Relaxed structures: La2O2Se

In La2O2Se, one La atom in 12 was replaced by Ti, Eu or Hf. All runs used one cell of 30 atoms, in which the atoms and the lattice relaxed.

Ti substituting for La in La2O2Se (P-3m1), 1 in 12, spin-polarized, relaxed in PBEsol:
{"group": "P31m", "cell": {"a": 6.939, "c": 14.154}, "sites": [["La", "1a", 0, 0, 0.8556], ["La", "2b", "1/3", "2/3", 0.3621], ["La", "2b", "1/3", "2/3", 0.8558], ["La", "3c", 0, 0.6645, 0.1463], ["La", "3c", 0, 0.6664, 0.6412], ["O", "1a", 0, 0, 0.1874], ["O", "1a", 0, 0, 0.6867], ["O", "2b", "1/3", "2/3", 0.1953], ["O", "2b", "1/3", "2/3", 0.6874], ["O", "3c", 0, 0.6668, 0.8129], ["O", "3c", 0, 0.7197, 0.3151], ["Se", "3c", 0, 0.3313, 0.4969], ["Se", "3c", 0, 0.3327, 0.0033], ["Ti", "1a", 0, 0, 0.3223]]}

Eu substituting for La in La2O2Se (P-3m1), 1 in 12, spin-polarized, relaxed in PBEsol:
{"group": "P31m", "cell": {"a": 6.985, "c": 14.197}, "sites": [["Eu", "1a", 0, 0, 0.3547], ["La", "1a", 0, 0, 0.8562], ["La", "2b", "1/3", "2/3", 0.3559], ["La", "2b", "1/3", "2/3", 0.8562], ["La", "3c", 0, 0.6664, 0.6434], ["La", "3c", 0, 0.6685, 0.1456], ["O", "1a", 0, 0, 0.1887], ["O", "1a", 0, 0, 0.6874], ["O", "2b", "1/3", "2/3", 0.1884], ["O", "2b", "1/3", "2/3", 0.6871], ["O", "3c", 0, 0.6666, 0.8119], ["O", "3c", 0, 0.6703, 0.3129], ["Se", "3c", 0, 0.3293, 0.4987], ["Se", "3c", 0, 0.3336, 0.0001]]}

Hf substituting for La in La2O2Se (P-3m1), 1 in 12, spin-polarized, relaxed in PBEsol:
{"group": "P31m", "cell": {"a": 6.955, "c": 14.09}, "sites": [["Hf", "1a", 0, 0, 0.3415], ["La", "1a", 0, 0, 0.8554], ["La", "2b", "1/3", "2/3", 0.3592], ["La", "2b", "1/3", "2/3", 0.8557], ["La", "3c", 0, 0.6659, 0.6414], ["La", "3c", 0, 0.6668, 0.1462], ["O", "1a", 0, 0, 0.1954], ["O", "1a", 0, 0, 0.6855], ["O", "2b", "1/3", "2/3", 0.1933], ["O", "2b", "1/3", "2/3", 0.6847], ["O", "3c", 0, 0.6662, 0.8114], ["O", "3c", 0, 0.7054, 0.3174], ["Se", "3c", 0, 0.3198, 0.4932], ["Se", "3c", 0, 0.3326, 0.0024]]}
